Relaxed structures: Sc6InN7

The amount of C in Sc6InN7 was varied, by putting it in place of one N atom (site 3 of 4) in cells of 28 and 14 atoms. In each cell the atoms and the lattice relaxed.

Sc6InN7 (I4/mmm), relaxed in r2SCAN+D3(BJ) (our DFT code):
{"group": "I4/mmm", "cell": {"a": 3.183, "c": 31.616}, "sites": [["In", "2b", 0, 0, 0.5], ["N", "2a", 0, 0, 0], ["N", "4e", 0, 0, 0.1438], ["N", "4e", 0, 0, 0.2853], ["N", "4e", 0, 0, 0.4258], ["Sc", "4e", 0, 0, 0.073], ["Sc", "4e", 0, 0, 0.2146], ["Sc", "4e", 0, 0, 0.356]]}

Sc6InN7 (I4/mmm), relaxed in SCAN+rVV10 (VASP):
{"group": "I4/mmm", "cell": {"a": 3.192, "c": 31.701}, "sites": [["In", "2b", 0, 0, 0.5], ["N", "2a", 0, 0, 0], ["N", "4e", 0, 0, 0.1438], ["N", "4e", 0, 0, 0.2854], ["N", "4e", 0, 0, 0.4258], ["Sc", "4e", 0, 0, 0.0729], ["Sc", "4e", 0, 0, 0.2146], ["Sc", "4e", 0, 0, 0.356]]}

Sc6InN7 (I4/mmm), relaxed in CAM-B3LYP (our DFT code):
{"group": "I4/mmm", "cell": {"a": 3.19, "c": 31.704}, "sites": [["In", "2b", 0, 0, 0.5], ["N", "2a", 0, 0, 0], ["N", "4e", 0, 0, 0.1437], ["N", "4e", 0, 0, 0.2854], ["N", "4e", 0, 0, 0.426], ["Sc", "4e", 0, 0, 0.0729], ["Sc", "4e", 0, 0, 0.2146], ["Sc", "4e", 0, 0, 0.3561]]}

C substituting for N (site 3 of 4) in Sc6InN7 (I4/mmm), 7.14% C, relaxed in r2SCAN (our DFT code):
28
Lattice="3.2035 3.2035 0 3.2036 -3.2036 0 -1.6018 -1.6018 -15.9141" pbc="T T T"
In 3.204 0 -15.887
Sc 1.602 -1.602 -13.603
N 0 0 -13.554
C 3.204 0 -13.554
Sc 1.602 1.602 -13.603
N 1.602 -1.602 -11.304
Sc 0 0 -11.335
Sc 3.204 0 -11.295
N 1.602 1.602 -11.304
Sc 1.602 -1.602 -9.075
N 0 0 -9.067
N 3.204 0 -9.063
Sc 1.602 1.602 -9.075
N 1.602 -1.602 -6.832
Sc 0 0 -6.829
Sc 3.204 0 -6.822
N 1.602 1.602 -6.831
Sc 1.602 -1.602 -4.578
N 0 0 -4.59
N 3.204 0 -4.592
Sc 1.602 1.602 -4.58
N 1.602 -1.602 -2.389
N 1.602 1.602 -2.383
Sc 0 0 -2.319
Sc 3.204 0 -2.316
N 3.204 0 -0.05
N 0 0 -0.049
In 1.602 1.602 -0.005

C substituting for N (site 3 of 4) in Sc6InN7 (I4/mmm), 7.14% C, relaxed in PBEsol (our DFT code):
28
Lattice="3.1821 3.1821 0 3.1821 -3.1821 0 -1.591 -1.591 -15.8272" pbc="T T T"
In 3.182 0 -15.785
Sc 1.591 -1.591 -13.522
N 0 0 -13.465
C 3.182 0 -13.464
Sc 1.591 1.591 -13.522
Sc 0 0 -11.27
N 1.591 -1.591 -11.239
Sc 3.182 0 -11.231
N 1.591 1.591 -11.239
Sc 1.591 -1.591 -9.026
N 0 0 -9.016
N 3.182 0 -9.013
Sc 1.591 1.591 -9.026
N 1.591 -1.591 -6.798
Sc 0 0 -6.795
Sc 3.182 0 -6.788
N 1.591 1.591 -6.796
Sc 1.591 -1.591 -4.559
N 0 0 -4.57
N 3.182 0 -4.572
Sc 1.591 1.591 -4.561
N 1.591 -1.591 -2.39
N 1.591 1.591 -2.382
Sc 0 0 -2.311
Sc 3.182 0 -2.309
N 0 0 -0.05
N 3.182 0 -0.051
In 1.591 1.591 -0.002

C substituting for N (site 3 of 4) in Sc6InN7 (I4/mmm), 7.14% C, relaxed in r2SCAN+D3(BJ) (our DFT code):
28
Lattice="3.1912 3.1912 0 3.1913 -3.1913 0 -1.5956 -1.5956 -15.8489" pbc="T T T"
In 3.191 0 -15.823
Sc 1.596 -1.596 -13.549
N 0 0 -13.5
C 3.191 0 -13.498
Sc 1.596 1.596 -13.549
N 1.596 -1.596 -11.259
Sc 0 0 -11.289
N 1.596 1.596 -11.259
Sc 3.191 0 -11.249
Sc 1.596 -1.596 -9.038
N 0 0 -9.03
N 3.191 0 -9.027
Sc 1.596 1.596 -9.038
N 1.596 -1.596 -6.804
Sc 0 0 -6.801
Sc 3.191 0 -6.794
N 1.596 1.596 -6.803
Sc 1.596 -1.596 -4.559
N 0 0 -4.57
N 3.191 0 -4.572
Sc 1.596 1.596 -4.561
N 1.596 -1.596 -2.377
N 1.596 1.596 -2.371
Sc 0 0 -2.308
Sc 3.191 0 -2.306
N 0 0 -0.048
N 3.191 0 -0.049
In 1.596 1.596 -0.003

C substituting for N (site 3 of 4) in Sc6InN7 (I4/mmm), 7.14% C, relaxed in SCAN+rVV10 (VASP):
28
Lattice="3.1974 3.1974 0 3.199 -3.199 0 -1.5987 -1.5987 -15.8967" pbc="T T T"
In 3.198 -0.001 -15.867
Sc 1.6 -1.6 -13.595
Sc 1.599 1.599 -13.593
N 0 0 -13.541
C 3.198 -0.001 -13.544
N 1.6 -1.6 -11.294
Sc 0 0 -11.326
Sc 3.198 -0.001 -11.285
N 1.599 1.599 -11.294
Sc 1.6 -1.6 -9.065
N 0 0 -9.057
N 3.198 -0.001 -9.053
Sc 1.599 1.599 -9.065
N 1.6 -1.6 -6.822
Sc 0 0 -6.821
Sc 3.198 -0.001 -6.812
N 1.599 1.599 -6.821
Sc 1.6 -1.6 -4.57
N 0 0 -4.582
N 3.198 -0.001 -4.583
Sc 1.599 1.599 -4.572
N 1.6 -1.6 -2.384
N 1.599 1.599 -2.378
Sc 0 0 -2.314
Sc 3.198 -0.001 -2.311
N 3.198 -0.001 -0.051
N 0 0 -0.049
In 1.599 1.599 -0.006

C substituting for N (site 3 of 4) in Sc6InN7 (I4/mmm), 14.3% C, spin-polarized, relaxed in r2SCAN (our DFT code):
14
Lattice="0 -3.2168 0 -3.2168 0 0 1.6084 -1.6084 -15.9185" pbc="T T T"
In 0 -3.217 -15.914
C 0 -3.217 -13.577
Sc -1.608 -1.608 -13.616
Sc 0 -3.217 -11.296
N -1.608 -1.608 -11.28
N 0 -3.217 -9.053
Sc -1.608 -1.608 -9.07
Sc 0 -3.217 -6.824
N -1.608 -1.608 -6.825
N 0 -3.217 -4.592
Sc -1.608 -1.608 -4.584
N -1.608 -1.608 -2.39
Sc 0 -3.217 -2.329
N 0 -3.217 -0.081

C substituting for N (site 3 of 4) in Sc6InN7 (I4/mmm), 14.3% C, spin-polarized, relaxed in PBEsol (our DFT code):
14
Lattice="0 -3.1952 0 -3.1952 0 0 1.5976 -1.5976 -15.8181" pbc="T T T"
In 0 -3.195 -15.803
C 0 -3.195 -13.477
Sc -1.598 -1.598 -13.526
Sc 0 -3.195 -11.223
N -1.598 -1.598 -11.209
N 0 -3.195 -8.996
Sc -1.598 -1.598 -9.014
Sc 0 -3.195 -6.785
N -1.598 -1.598 -6.785
N 0 -3.195 -4.567
Sc -1.598 -1.598 -4.56
N -1.598 -1.598 -2.385
Sc 0 -3.195 -2.318
N 0 -3.195 -0.078

C substituting for N (site 3 of 4) in Sc6InN7 (I4/mmm), 14.3% C, spin-polarized, relaxed in r2SCAN+D3(BJ) (our DFT code):
14
Lattice="0 -3.2041 0 -3.2041 0 0 1.6021 -1.6021 -15.8552" pbc="T T T"
In 0 -3.204 -15.851
Sc -1.602 -1.602 -13.563
C 0 -3.204 -13.523
Sc 0 -3.204 -11.253
N -1.602 -1.602 -11.238
N 0 -3.204 -9.017
Sc -1.602 -1.602 -9.034
Sc 0 -3.204 -6.798
N -1.602 -1.602 -6.798
N 0 -3.204 -4.572
Sc -1.602 -1.602 -4.565
N -1.602 -1.602 -2.378
Sc 0 -3.204 -2.319
N 0 -3.204 -0.079

C substituting for N (site 3 of 4) in Sc6InN7 (I4/mmm), 14.3% C, spin-polarized, relaxed in SCAN+rVV10 (VASP):
14
Lattice="0 -3.2135 0 -3.2135 0 0 1.6068 -1.6068 -15.8913" pbc="T T T"
In 0 -3.214 -15.882
C 0 -3.214 -13.558
Sc -1.607 -1.607 -13.596
Sc 0 -3.214 -11.285
N -1.607 -1.607 -11.265
Sc -1.607 -1.607 -9.059
N 0 -3.214 -9.042
Sc 0 -3.214 -6.813
N -1.607 -1.607 -6.814
N 0 -3.214 -4.579
Sc -1.607 -1.607 -4.572
N -1.607 -1.607 -2.38
Sc 0 -3.214 -2.318
N 0 -3.214 -0.077

C substituting for N (site 3 of 4) in Sc6InN7 (I4/mmm), 14.3% C, spin-polarized, relaxed in HSE06 (our DFT code):
14
Lattice="0 -3.212 0 -3.212 0 0 1.606 -1.606 -15.8553" pbc="T T T"
Sc -1.606 -1.606 -13.569
C 0 -3.212 -13.531
Sc 0 -3.212 -11.242
N -1.606 -1.606 -11.248
N 0 -3.212 -9.024
Sc -1.606 -1.606 -9.027
Sc 0 -3.212 -6.793
N -1.606 -1.606 -6.799
N 0 -3.212 -4.567
Sc -1.606 -1.606 -4.565
N -1.606 -1.606 -2.368
Sc 0 -3.212 -2.322
N 0 -3.212 -0.066
In -1.606 -1.606 -0.011
